Relaxed structures: Zr5CN4

In Zr5CN4 at 6 GPa, every N atom was replaced by O, P or As. Each began in the structure of Zr5CN4, and the atoms and the lattice relaxed at 6 GPa within its symmetry.

Zr5CO4 (R-3m), at 6 GPa, relaxed in PBEsol (VASP):
{"group": "R-3m", "cell": {"a": 3.233, "c": 38.602}, "sites": [["C", "3b", 0, 0, 0.5], ["O", "6c", 0, 0, 0.0978], ["O", "6c", 0, 0, 0.3015], ["Zr", "3a", 0, 0, 0], ["Zr", "6c", 0, 0, 0.199], ["Zr", "6c", 0, 0, 0.3979]]}

Zr5CP4 (R-3m), at 6 GPa, relaxed in PBEsol (VASP):
{"group": "R-3m", "cell": {"a": 3.55, "c": 44.712}, "sites": [["C", "3b", 0, 0, 0.5], ["P", "6c", 0, 0, 0.1035], ["P", "6c", 0, 0, 0.2988], ["Zr", "3a", 0, 0, 0], ["Zr", "6c", 0, 0, 0.1938], ["Zr", "6c", 0, 0, 0.4022]]}

Zr5CAs4 (R-3m), at 6 GPa, relaxed in PBEsol (VASP):
{"group": "R-3m", "cell": {"a": 3.607, "c": 46.678}, "sites": [["As", "6c", 0, 0, 0.1045], ["As", "6c", 0, 0, 0.2985], ["C", "3b", 0, 0, 0.5], ["Zr", "3a", 0, 0, 0], ["Zr", "6c", 0, 0, 0.1919], ["Zr", "6c", 0, 0, 0.4028]]}
